Relaxed structures: BaSrZr2O6

In BaSrZr2O6, every Ba atom was replaced by Ca, Sn or Pb. Each began in the structure of BaSrZr2O6, and the atoms and the lattice relaxed within its symmetry.

BaSrZr2O6 (Cmmm), unstable to distortion according to a learned potential, relaxed in WC (SIESTA):
{"group": "Cmmm", "cell": {"a": 8.234, "b": 8.287, "c": 4.184}, "sites": [["Ba", "2d", 0, 0, 0.5], ["O", "4f", 0.25, 0.25, 0.5], ["O", "4g", 0.2088, 0.5, 0], ["O", "4i", 0, 0.2149, 0], ["Sr", "2c", 0, 0.5, 0.5], ["Zr", "4e", 0.25, 0.25, 0]]}

CaSrZr2O6 (Cmmm), unstable to distortion according to a learned potential, relaxed in WC (SIESTA):
{"group": "Cmmm", "cell": {"a": 8.011, "b": 8.072, "c": 4.153}, "sites": [["Ca", "2d", 0, 0, 0.5], ["O", "4f", 0.25, 0.25, 0.5], ["O", "4g", 0.1792, 0, 0], ["O", "4i", 0, 0.3165, 0], ["Sr", "2c", 0, 0.5, 0.5], ["Zr", "4e", 0.25, 0.25, 0]]}

SnSrZr2O6 (Cmmm), unstable to distortion according to a learned potential, relaxed in r2SCAN (VASP):
{"group": "Cmmm", "cell": {"a": 8.097, "b": 8.217, "c": 4.191}, "sites": [["O", "4f", 0.25, 0.25, 0.5], ["O", "4g", 0.1916, 0, 0], ["O", "4i", 0, 0.3117, 0], ["Sn", "2d", 0, 0, 0.5], ["Sr", "2c", 0, 0.5, 0.5], ["Zr", "4e", 0.25, 0.25, 0]]}

SnSrZr2O6 (Cmmm), unstable to distortion according to a learned potential, relaxed in PBEsol (VASP):
{"group": "Cmmm", "cell": {"a": 8.049, "b": 8.167, "c": 4.177}, "sites": [["O", "4f", 0.25, 0.25, 0.5], ["O", "4g", 0.1899, 0, 0], ["O", "4i", 0, 0.3138, 0], ["Sn", "2d", 0, 0, 0.5], ["Sr", "2c", 0, 0.5, 0.5], ["Zr", "4e", 0.25, 0.25, 0]]}

SnSrZr2O6 (Cmmm), unstable to distortion according to a learned potential, relaxed in WC (SIESTA):
{"group": "Cmmm", "cell": {"a": 8.046, "b": 8.166, "c": 4.185}, "sites": [["O", "4f", 0.25, 0.25, 0.5], ["O", "4g", 0.19, 0, 0], ["O", "4i", 0, 0.3142, 0], ["Sn", "2d", 0, 0, 0.5], ["Sr", "2c", 0, 0.5, 0.5], ["Zr", "4e", 0.25, 0.25, 0]]}

PbSrZr2O6 (Cmmm), unstable to distortion according to a learned potential, relaxed in PBEsol (VASP):
{"group": "Cmmm", "cell": {"a": 8.106, "b": 8.186, "c": 4.183}, "sites": [["O", "4f", 0.25, 0.25, 0.5], ["O", "4g", 0.1967, 0, 0], ["O", "4i", 0, 0.3092, 0], ["Pb", "2d", 0, 0, 0.5], ["Sr", "2c", 0, 0.5, 0.5], ["Zr", "4e", 0.25, 0.25, 0]]}

PbSrZr2O6 (Cmmm), unstable to distortion according to a learned potential, relaxed in WC (SIESTA):
{"group": "Cmmm", "cell": {"a": 8.105, "b": 8.187, "c": 4.19}, "sites": [["O", "4f", 0.25, 0.25, 0.5], ["O", "4g", 0.1971, 0, 0], ["O", "4i", 0, 0.3095, 0], ["Pb", "2d", 0, 0, 0.5], ["Sr", "2c", 0, 0.5, 0.5], ["Zr", "4e", 0.25, 0.25, 0]]}

PbSrZr2O6 (Cmmm), held on the lattice of BaSrZr2O6, relaxed in r2SCAN (VASP):
{"group": "Cmmm", "cell": {"a": 8.285, "b": 8.336, "c": 4.198}, "sites": [["O", "4f", 0.25, 0.25, 0.5], ["O", "4g", 0.1985, 0.5, 0], ["O", "4i", 0, 0.2026, 0], ["Pb", "2d", 0, 0, 0.5], ["Sr", "2c", 0, 0.5, 0.5], ["Zr", "4e", 0.25, 0.25, 0]]}

PbSrZr2O6 (Cmmm), held on the lattice of BaSrZr2O6, relaxed in PBEsol (VASP):
{"group": "Cmmm", "cell": {"a": 8.227, "b": 8.277, "c": 4.184}, "sites": [["O", "4f", 0.25, 0.25, 0.5], ["O", "4g", 0.1957, 0.5, 0], ["O", "4i", 0, 0.2, 0], ["Pb", "2d", 0, 0, 0.5], ["Sr", "2c", 0, 0.5, 0.5], ["Zr", "4e", 0.25, 0.25, 0]]}

PbSrZr2O6 (Cmmm), held on the lattice of BaSrZr2O6, relaxed in WC (SIESTA):
{"group": "Cmmm", "cell": {"a": 8.233, "b": 8.287, "c": 4.184}, "sites": [["O", "4f", 0.25, 0.25, 0.5], ["O", "4g", 0.196, 0.5, 0], ["O", "4i", 0, 0.2008, 0], ["Pb", "2d", 0, 0, 0.5], ["Sr", "2c", 0, 0.5, 0.5], ["Zr", "4e", 0.25, 0.25, 0]]}
